Relaxed structures: PbN2S2

In PbN2S2, one S atom in 16 (1-fold site) was replaced by Cl or Se. All runs used one cell of 40 atoms, in which the atoms and the lattice relaxed.

PbN2S2 (P212121), relaxed in r2SCAN+rVV10 (our DFT code):
{"group": "P2_12_12_1", "cell": {"a": 4.136, "b": 7.395, "c": 12.777}, "sites": [["N", "4a", 0.0174, 0.4075, 0.0183], ["N", "4a", 0.2053, 0.4067, 0.6703], ["Pb", "4a", 0.1017, 0.1346, 0.1184], ["S", "4a", 0.0578, 0.5967, 0.7261], ["S", "4a", 0.0806, 0.5927, 0.0693]]}

PbN2S2 (P212121), relaxed in LDA (CP2K):
{"group": "P2_12_12_1", "cell": {"a": 3.932, "b": 7.185, "c": 12.721}, "sites": [["N", "4a", 0.0179, 0.4136, 0.0185], ["N", "4a", 0.1846, 0.4059, 0.6738], ["Pb", "4a", 0.0884, 0.1371, 0.1158], ["S", "4a", 0.0399, 0.6037, 0.729], ["S", "4a", 0.0876, 0.6037, 0.0726]]}

Cl substituting for S (1-fold site) in PbN2S2 (P212121), 1 in 16, relaxed in r2SCAN+rVV10 (our DFT code):
40
Lattice="8.3444 -0.0348 -0.0114 4.2114 -7.6082 0.0499 -4.1542 0.1046 -12.3688" pbc="T T T"
N 4.188 -4.56 -12.126
N 0.114 -4.477 -12.111
S 4.542 -3.172 -11.554
S 0.528 -3.088 -11.572
Pb 4.635 -6.532 -10.875
Pb 0.393 -6.454 -10.764
N 5.482 -3.151 -10.293
N 1.461 -3.093 -10.309
S 6.04 -4.565 -9.547
S 1.932 -4.493 -9.496
S 2.36 -0.776 -9.068
S -1.927 -0.628 -8.846
N 7.039 -6.954 -8.267
N 2.802 -6.833 -8.002
Pb 3.82 -2.695 -7.693
Pb -0.303 -2.57 -7.712
S 7.841 -6.904 -6.911
S 3.884 -6.836 -6.862
N 0.218 -0.605 -6.476
N 3.915 -0.701 -6.316
N 1.987 -3.067 -5.93
N 6.358 -2.904 -5.943
S 5.9 -4.302 -5.464
S 1.703 -4.444 -5.341
Pb 1.913 -0.934 -4.754
Pb 5.823 -0.931 -4.744
N 4.923 -4.327 -4.23
N 9.132 -4.584 -4.043
Cl 8.559 -3.08 -3.37
S 4.434 -2.937 -3.41
S 4.005 -6.733 -2.852
S 8.146 -6.948 -2.681
N 7.674 -0.609 -2.171
N 3.45 -0.748 -1.937
Pb 6.55 -5.028 -1.463
Pb 2.53 -4.858 -1.442
S 6.762 -0.658 -0.886
S 2.459 -0.731 -0.719
N 6.202 -6.952 -0.185
N 10.557 -6.905 -0.24

Cl substituting for S (1-fold site) in PbN2S2 (P212121), 1 in 16, relaxed in rVV10 (our DFT code):
40
Lattice="8.3078 -0.0526 -0.0105 4.2093 -7.5467 0.0475 -4.138 0.1052 -12.7457" pbc="T T T"
N 4.243 -4.462 -12.521
N 0.143 -4.399 -12.51
S 4.54 -3.066 -11.885
S 0.481 -2.996 -11.903
Pb 4.588 -6.507 -11.206
Pb 0.388 -6.437 -11.123
N 5.445 -3.054 -10.572
N 1.386 -2.993 -10.591
S 6.035 -4.483 -9.827
S 1.917 -4.412 -9.795
S 2.323 -0.691 -9.309
S -1.907 -0.616 -9.181
N 7.062 -6.793 -8.519
N 2.824 -6.726 -8.35
Pb 3.866 -2.661 -7.939
Pb -0.287 -2.594 -7.921
S 7.882 -6.751 -7.148
S 3.845 -6.71 -7.126
N 0.128 -0.549 -6.642
N 3.942 -0.617 -6.524
N 1.991 -3.07 -6.122
N 6.27 -2.976 -6.135
S 5.874 -4.387 -5.576
S 1.73 -4.452 -5.49
Pb 1.902 -0.874 -4.922
Pb 5.84 -0.941 -4.872
N 4.939 -4.406 -4.281
N 9.152 -4.61 -4.144
Cl 8.525 -3.081 -3.46
S 4.413 -2.99 -3.479
S 4.024 -6.775 -2.912
S 8.129 -6.912 -2.799
N 7.621 -0.745 -2.228
N 3.395 -0.805 -2.081
Pb 6.511 -4.963 -1.475
Pb 2.48 -4.846 -1.494
S 6.704 -0.793 -0.915
S 2.45 -0.81 -0.798
N 6.262 -6.962 -0.167
N 10.528 -6.964 -0.236

Se substituting for S (1-fold site) in PbN2S2 (P212121), 1 in 16, relaxed in r2SCAN+rVV10 (our DFT code):
40
Lattice="8.2868 -0.0035 -0.0028 4.1473 -7.4908 0.0188 -4.1391 0.031 -12.7182" pbc="T T T"
N 4.166 -4.459 -12.463
N 0.077 -4.429 -12.453
S 4.484 -3.083 -11.856
S 0.383 -3.059 -11.821
Pb 4.559 -6.459 -11.189
Pb 0.412 -6.448 -11.175
N 5.396 -3.07 -10.585
N 1.273 -3.065 -10.532
S 1.841 -4.48 -9.806
S 5.977 -4.471 -9.841
S -1.838 -0.759 -9.271
S 2.308 -0.698 -9.228
N 2.882 -6.835 -8.53
N 7.048 -6.779 -8.488
Pb -0.438 -2.723 -7.865
Pb 3.746 -2.68 -7.882
S 3.765 -6.82 -7.24
S 7.966 -6.785 -7.219
N -0.088 -0.694 -6.61
N 4.122 -0.667 -6.615
N 2.045 -2.985 -6.111
N 6.112 -3.025 -6.138
S 1.765 -4.365 -5.495
S 5.837 -4.396 -5.494
Pb 1.666 -0.94 -4.895
Pb 5.811 -1.012 -4.838
N 4.966 -4.396 -4.193
N 9.158 -4.442 -4.232
S 4.388 -2.993 -3.455
Se 8.48 -2.904 -3.399
S 3.927 -6.713 -2.863
S 8.063 -6.772 -2.844
N 7.501 -0.637 -2.15
N 3.351 -0.691 -2.124
Pb 6.584 -4.823 -1.494
Pb 2.493 -4.749 -1.493
S 2.442 -0.702 -0.85
S 6.596 -0.653 -0.871
N 6.253 -6.826 -0.21
N 10.423 -6.778 -0.226

Se substituting for S (1-fold site) in PbN2S2 (P212121), 1 in 16, relaxed in rVV10 (our DFT code):
40
Lattice="8.2213 -0.005 -0.0016 4.1159 -7.4529 0.0194 -4.1082 0.0309 -13.0345" pbc="T T T"
N 4.195 -4.357 -12.804
N 0.117 -4.334 -12.795
S 0.358 -2.958 -12.105
S 4.44 -2.976 -12.124
Pb 0.38 -6.423 -11.458
Pb 4.489 -6.431 -11.47
N 1.225 -2.963 -10.772
N 5.32 -2.968 -10.801
S 5.942 -4.386 -10.068
S 1.838 -4.39 -10.049
S -1.835 -0.676 -9.503
S 2.277 -0.644 -9.473
N 2.905 -6.703 -8.768
N 7.027 -6.673 -8.741
Pb -0.404 -2.706 -8.059
Pb 3.734 -2.687 -8.068
S 3.766 -6.691 -7.434
S 7.908 -6.674 -7.417
N -0.132 -0.609 -6.742
N 4.02 -0.597 -6.743
N 1.966 -3.055 -6.295
N 6.015 -3.08 -6.317
S 5.803 -4.456 -5.612
S 1.754 -4.441 -5.616
Pb 5.787 -0.996 -4.971
Pb 1.684 -0.937 -5.014
N 4.954 -4.456 -4.267
N 9.113 -4.519 -4.306
S 4.339 -3.038 -3.534
Se 8.388 -2.949 -3.469
S 8.015 -6.796 -2.926
S 3.918 -6.741 -2.938
N 3.295 -0.767 -2.213
N 7.427 -0.722 -2.229
Pb 6.502 -4.793 -1.52
Pb 2.432 -4.725 -1.534
S 2.418 -0.783 -0.889
S 6.539 -0.745 -0.908
N 6.272 -6.866 -0.176
N 10.387 -6.828 -0.205

Se substituting for S (1-fold site) in PbN2S2 (P212121), 1 in 16, relaxed in LDA (CP2K):
40
Lattice="7.8884 -0.0048 -0.003 3.9492 -7.2242 0.013 -3.9397 0.021 -12.7125" pbc="T T T"
N 0.077 -4.233 -12.458
N 3.989 -4.249 -12.462
S 0.367 -2.867 -11.778
S 4.294 -2.877 -11.802
Pb 0.351 -6.219 -11.219
Pb 4.295 -6.22 -11.222
N 1.261 -2.939 -10.488
N 5.204 -2.936 -10.524
S 1.816 -4.365 -9.785
S 5.761 -4.354 -9.807
S -1.807 -0.761 -9.286
S 2.126 -0.734 -9.267
N 2.702 -6.561 -8.571
N 6.642 -6.531 -8.562
Pb -0.369 -2.613 -7.825
Pb 3.602 -2.593 -7.84
S 3.592 -6.483 -7.28
S 7.558 -6.462 -7.286
N -0.078 -0.623 -6.601
N 3.899 -0.604 -6.621
N 5.81 -2.97 -6.133
N 1.939 -2.948 -6.105
S 1.657 -4.323 -5.443
S 5.549 -4.334 -5.437
Pb 5.569 -0.984 -4.886
Pb 1.642 -0.937 -4.921
N 8.649 -4.332 -4.177
N 4.667 -4.266 -4.138
S 4.11 -2.847 -3.425
Se 8.002 -2.751 -3.357
S 7.747 -6.486 -2.883
S 3.805 -6.443 -2.895
N 3.252 -0.684 -2.179
N 7.194 -0.65 -2.199
Pb 6.232 -4.656 -1.46
Pb 2.318 -4.598 -1.468
S 2.345 -0.766 -0.901
S 6.28 -0.735 -0.917
N 5.977 -6.629 -0.211
N 9.927 -6.596 -0.232
